Relaxed structures: Sc4Au3Cu

Biaxial strain was applied to Sc4Au3Cu in the (001) plane. Positive strain is tensile. The atoms and the rest of the lattice relaxed, so that the only stress is the imposed one.

Sc4Au3Cu (P4/mmm), -0.75% biaxial strain in the (001) plane, relaxed in r2SCAN (VASP):
{"group": "P4/mmm", "cell": {"a": 3.325, "c": 13.532}, "sites": [["Au", "1c", 0.5, 0.5, 0], ["Au", "2h", 0.5, 0.5, 0.2565], ["Cu", "1d", 0.5, 0.5, 0.5], ["Sc", "2g", 0, 0, 0.128], ["Sc", "2g", 0, 0, 0.3828]]}

Sc4Au3Cu (P4/mmm), -0.75% biaxial strain in the (001) plane, relaxed in PBEsol (GPAW):
{"group": "P4/mmm", "cell": {"a": 3.297, "c": 13.414}, "sites": [["Au", "1c", 0.5, 0.5, 0], ["Au", "2h", 0.5, 0.5, 0.2564], ["Cu", "1d", 0.5, 0.5, 0.5], ["Sc", "2g", 0, 0, 0.128], ["Sc", "2g", 0, 0, 0.3831]]}

Sc4Au3Cu (P4/mmm), +0.75% biaxial strain in the (001) plane, relaxed in r2SCAN (VASP):
{"group": "P4/mmm", "cell": {"a": 3.375, "c": 13.328}, "sites": [["Au", "1c", 0.5, 0.5, 0], ["Au", "2h", 0.5, 0.5, 0.2564], ["Cu", "1d", 0.5, 0.5, 0.5], ["Sc", "2g", 0, 0, 0.1281], ["Sc", "2g", 0, 0, 0.3824]]}

Sc4Au3Cu (P4/mmm), +0.75% biaxial strain in the (001) plane, relaxed in PBEsol (GPAW):
{"group": "P4/mmm", "cell": {"a": 3.347, "c": 13.196}, "sites": [["Au", "1c", 0.5, 0.5, 0], ["Au", "2h", 0.5, 0.5, 0.2563], ["Cu", "1d", 0.5, 0.5, 0.5], ["Sc", "2g", 0, 0, 0.1281], ["Sc", "2g", 0, 0, 0.3827]]}

Sc4Au3Cu (P4/mmm), +1.5% biaxial strain in the (001) plane, relaxed in r2SCAN (VASP):
{"group": "P4/mmm", "cell": {"a": 3.4, "c": 13.223}, "sites": [["Au", "1c", 0.5, 0.5, 0], ["Au", "2h", 0.5, 0.5, 0.2563], ["Cu", "1d", 0.5, 0.5, 0.5], ["Sc", "2g", 0, 0, 0.1281], ["Sc", "2g", 0, 0, 0.3823]]}

Sc4Au3Cu (P4/mmm), +1.5% biaxial strain in the (001) plane, relaxed in PBEsol (GPAW):
{"group": "P4/mmm", "cell": {"a": 3.372, "c": 13.083}, "sites": [["Au", "1c", 0.5, 0.5, 0], ["Au", "2h", 0.5, 0.5, 0.2563], ["Cu", "1d", 0.5, 0.5, 0.5], ["Sc", "2g", 0, 0, 0.1281], ["Sc", "2g", 0, 0, 0.3826]]}

Sc4Au3Cu (P4/mmm), +1.5% biaxial strain in the (001) plane, other dimensions held, relaxed in r2SCAN (VASP):
{"group": "P4/mmm", "cell": {"a": 3.4, "c": 13.431}, "sites": [["Au", "1c", 0.5, 0.5, 0], ["Au", "2h", 0.5, 0.5, 0.2562], ["Cu", "1d", 0.5, 0.5, 0.5], ["Sc", "2g", 0, 0, 0.1279], ["Sc", "2g", 0, 0, 0.382]]}

Sc4Au3Cu (P4/mmm), +1.5% biaxial strain in the (001) plane, other dimensions held, relaxed in PBEsol (GPAW):
{"group": "P4/mmm", "cell": {"a": 3.372, "c": 13.304}, "sites": [["Au", "1c", 0.5, 0.5, 0], ["Au", "2h", 0.5, 0.5, 0.2561], ["Cu", "1d", 0.5, 0.5, 0.5], ["Sc", "2g", 0, 0, 0.128], ["Sc", "2g", 0, 0, 0.3823]]}
